Relaxed structures: As2Se3

A uniaxial stress strained As2Se3 along [010]. Positive strain is tensile. The atoms and the rest of the lattice relaxed, so that the only stress is the imposed one.

As2Se3 (C2/m), relaxed in HSE06+D3 (VASP):
{"group": "C2/m", "cell": {"a": 13.769, "b": 3.704, "c": 9.504, "beta": 94.86}, "sites": [["As", "4i", 0.1154, 0, 0.4296], ["As", "4i", 0.206, 0.5, 0.1374], ["Se", "4i", 0.0346, 0.5, 0.2879], ["Se", "4i", 0.1336, 0, 0.9651], ["Se", "4i", 0.2287, 0.5, 0.6664]]}

As2Se3 (C2/m), relaxed in rev-vdW-DF2 (Quantum ESPRESSO):
{"group": "C2/m", "cell": {"a": 13.503, "b": 3.783, "c": 9.44, "beta": 95.91}, "sites": [["As", "4i", 0.1164, 0, 0.4411], ["As", "4i", 0.2011, 0.5, 0.138], ["Se", "4i", 0.0321, 0.5, 0.2877], ["Se", "4i", 0.1266, 0, 0.9643], ["Se", "4i", 0.2224, 0.5, 0.6608]]}

As2Se3 (C2/m), -2% uniaxial strain along [010], relaxed in HSE06+D3 (VASP):
{"group": "C2/m", "cell": {"a": 13.832, "b": 3.631, "c": 9.598, "beta": 94.23}, "sites": [["As", "4i", 0.1147, 0, 0.4284], ["As", "4i", 0.2061, 0.5, 0.1373], ["Se", "4i", 0.034, 0.5, 0.2877], ["Se", "4i", 0.1341, 0, 0.9645], ["Se", "4i", 0.2295, 0.5, 0.6673]]}

As2Se3 (C2/m), -2% uniaxial strain along [010], relaxed in rev-vdW-DF2 (Quantum ESPRESSO):
{"group": "C2/m", "cell": {"a": 13.547, "b": 3.708, "c": 9.529, "beta": 95.22}, "sites": [["As", "4i", 0.1166, 0, 0.4409], ["As", "4i", 0.2015, 0.5, 0.1384], ["Se", "4i", 0.0324, 0.5, 0.2884], ["Se", "4i", 0.127, 0, 0.965], ["Se", "4i", 0.2222, 0.5, 0.6612]]}

As2Se3 (C2/m), -2% uniaxial strain along [010], relaxed in r2SCAN+D3(BJ) (VASP):
{"group": "C2/m", "cell": {"a": 13.677, "b": 3.656, "c": 9.572, "beta": 94.25}, "sites": [["As", "4i", 0.115, 0, 0.4323], ["As", "4i", 0.2047, 0.5, 0.138], ["Se", "4i", 0.0331, 0.5, 0.2884], ["Se", "4i", 0.131, 0, 0.966], ["Se", "4i", 0.2272, 0.5, 0.6655]]}

As2Se3 (C2/m), -1% uniaxial strain along [010], relaxed in HSE06+D3 (VASP):
{"group": "C2/m", "cell": {"a": 13.796, "b": 3.668, "c": 9.549, "beta": 94.53}, "sites": [["As", "4i", 0.1151, 0, 0.4291], ["As", "4i", 0.206, 0.5, 0.1374], ["Se", "4i", 0.0343, 0.5, 0.2879], ["Se", "4i", 0.1338, 0, 0.965], ["Se", "4i", 0.2291, 0.5, 0.6668]]}

As2Se3 (C2/m), -1% uniaxial strain along [010], relaxed in rev-vdW-DF2 (Quantum ESPRESSO):
{"group": "C2/m", "cell": {"a": 13.526, "b": 3.746, "c": 9.484, "beta": 95.56}, "sites": [["As", "4i", 0.1165, 0, 0.4412], ["As", "4i", 0.2013, 0.5, 0.1383], ["Se", "4i", 0.0323, 0.5, 0.2882], ["Se", "4i", 0.1268, 0, 0.9645], ["Se", "4i", 0.2223, 0.5, 0.661]]}

As2Se3 (C2/m), +1% uniaxial strain along [010], relaxed in HSE06+D3 (VASP):
{"group": "C2/m", "cell": {"a": 13.732, "b": 3.742, "c": 9.456, "beta": 95.21}, "sites": [["As", "4i", 0.1156, 0, 0.4302], ["As", "4i", 0.2057, 0.5, 0.1374], ["Se", "4i", 0.0347, 0.5, 0.2881], ["Se", "4i", 0.1332, 0, 0.9654], ["Se", "4i", 0.2283, 0.5, 0.6659]]}

As2Se3 (C2/m), +1% uniaxial strain along [010], relaxed in rev-vdW-DF2 (Quantum ESPRESSO):
{"group": "C2/m", "cell": {"a": 13.478, "b": 3.822, "c": 9.398, "beta": 96.27}, "sites": [["As", "4i", 0.1161, 0, 0.4408], ["As", "4i", 0.2009, 0.5, 0.1378], ["Se", "4i", 0.0318, 0.5, 0.2872], ["Se", "4i", 0.1264, 0, 0.9638], ["Se", "4i", 0.2224, 0.5, 0.6608]]}

As2Se3 (C2/m), +1% uniaxial strain along [010], relaxed in r2SCAN+D3(BJ) (VASP):
{"group": "C2/m", "cell": {"a": 13.604, "b": 3.768, "c": 9.423, "beta": 95.26}, "sites": [["As", "4i", 0.1157, 0, 0.4344], ["As", "4i", 0.2041, 0.5, 0.1378], ["Se", "4i", 0.0337, 0.5, 0.2887], ["Se", "4i", 0.1303, 0, 0.9659], ["Se", "4i", 0.2264, 0.5, 0.6643]]}

As2Se3 (C2/m), +2% uniaxial strain along [010], relaxed in HSE06+D3 (VASP):
{"group": "C2/m", "cell": {"a": 13.7, "b": 3.779, "c": 9.408, "beta": 95.54}, "sites": [["As", "4i", 0.1159, 0, 0.4308], ["As", "4i", 0.2056, 0.5, 0.1374], ["Se", "4i", 0.0349, 0.5, 0.2881], ["Se", "4i", 0.1329, 0, 0.9655], ["Se", "4i", 0.228, 0.5, 0.6655]]}

As2Se3 (C2/m), +2% uniaxial strain along [010], relaxed in rev-vdW-DF2 (Quantum ESPRESSO):
{"group": "C2/m", "cell": {"a": 13.455, "b": 3.86, "c": 9.354, "beta": 96.64}, "sites": [["As", "4i", 0.1161, 0, 0.4409], ["As", "4i", 0.2007, 0.5, 0.1375], ["Se", "4i", 0.0317, 0.5, 0.2869], ["Se", "4i", 0.1262, 0, 0.9634], ["Se", "4i", 0.2224, 0.5, 0.6606]]}

As2Se3 (C2/m), +2% uniaxial strain along [010], relaxed in r2SCAN+D3(BJ) (VASP):
{"group": "C2/m", "cell": {"a": 13.581, "b": 3.805, "c": 9.373, "beta": 95.6}, "sites": [["As", "4i", 0.1159, 0, 0.4349], ["As", "4i", 0.2038, 0.5, 0.1376], ["Se", "4i", 0.0338, 0.5, 0.2888], ["Se", "4i", 0.1301, 0, 0.9656], ["Se", "4i", 0.2263, 0.5, 0.6641]]}

As2Se3 (C2/m), +2% uniaxial strain along [010], other dimensions held, relaxed in HSE06+D3 (VASP):
{"group": "C2/m", "cell": {"a": 13.764, "b": 3.779, "c": 9.494, "beta": 94.86}, "sites": [["As", "4i", 0.1167, 0, 0.4295], ["As", "4i", 0.2064, 0.5, 0.1375], ["Se", "4i", 0.0362, 0.5, 0.2897], ["Se", "4i", 0.1336, 0, 0.9686], ["Se", "4i", 0.2279, 0.5, 0.6674]]}

As2Se3 (C2/m), +2% uniaxial strain along [010], other dimensions held, relaxed in rev-vdW-DF2 (Quantum ESPRESSO):
{"group": "C2/m", "cell": {"a": 13.497, "b": 3.86, "c": 9.439, "beta": 95.9}, "sites": [["As", "4i", 0.117, 0, 0.4406], ["As", "4i", 0.2017, 0.5, 0.1383], ["Se", "4i", 0.0331, 0.5, 0.2894], ["Se", "4i", 0.1269, 0, 0.9672], ["Se", "4i", 0.222, 0.5, 0.6615]]}

As2Se3 (C2/m), +2% uniaxial strain along [010], other dimensions held, relaxed in r2SCAN+D3(BJ) (VASP):
{"group": "C2/m", "cell": {"a": 13.621, "b": 3.805, "c": 9.469, "beta": 94.91}, "sites": [["As", "4i", 0.1163, 0, 0.4333], ["As", "4i", 0.2048, 0.5, 0.138], ["Se", "4i", 0.0345, 0.5, 0.2903], ["Se", "4i", 0.1306, 0, 0.9689], ["Se", "4i", 0.2262, 0.5, 0.6656]]}
